Relaxed structures: Ti2O

The amount of W in Ti2O was varied, by putting it in place of one Ti atom in cells of 27, 12 and 6 atoms. In each cell the atoms and the lattice relaxed.

W substituting for Ti in Ti2O (P-3m1), 5.56% W, relaxed in PBE (VASP):
{"group": "R3m", "cell": {"a": 8.926, "c": 14.462}, "sites": [["O", "9b", 0.1019, 0.551, 0.8896], ["O", "9b", 0.1105, 0.221, 0.5553], ["O", "9b", 0.1108, 0.5554, 0.5562], ["Ti", "3a", 0, 0, 0.4655], ["Ti", "3a", 0, 0, 0.8016], ["Ti", "9b", 0.2199, 0.11, 0.3097], ["Ti", "9b", 0.2205, 0.1102, 0.646], ["Ti", "9b", 0.2213, 0.1107, 0.9773], ["Ti", "18c", 0.0002, 0.3331, 0.1335], ["W", "3a", 0, 0, 0.1295]]}

W substituting for Ti in Ti2O (P-3m1), 12.5% W, relaxed in PBE (VASP):
12
Lattice="-2.9704 -0.0034 -4.8427 2.9704 -0.0034 -4.8427 2.9704 -5.1436 -0.0036" pbc="T T T"
W 2.97 -3.421 -6.199
Ti 0 -3.422 -6.129
Ti -1.477 -0.856 -6.118
Ti 1.477 -0.856 -6.117
O 0 -5.135 -4.836
O -1.429 -2.557 -4.833
O 1.429 -2.557 -4.833
O 0 -0.053 -4.831
Ti 1.49 -4.298 -3.567
Ti 4.451 -4.298 -3.567
Ti 2.97 -1.728 -3.594
Ti 0 -1.723 -3.51

W substituting for Ti in Ti2O (P-3m1), 25% W, relaxed in PBE (VASP):
6
Lattice="2.9755 0.0625 0.0656 -1.4336 2.4831 0 0.2271 0.1311 10.0533" pbc="T T T"
Ti 1.531 0.855 1.307
W -0.306 1.45 3.477
O 0.411 0.208 5.216
Ti 1.864 1.047 6.501
Ti 0.258 1.775 8.72
O 1.744 2.634 10.071
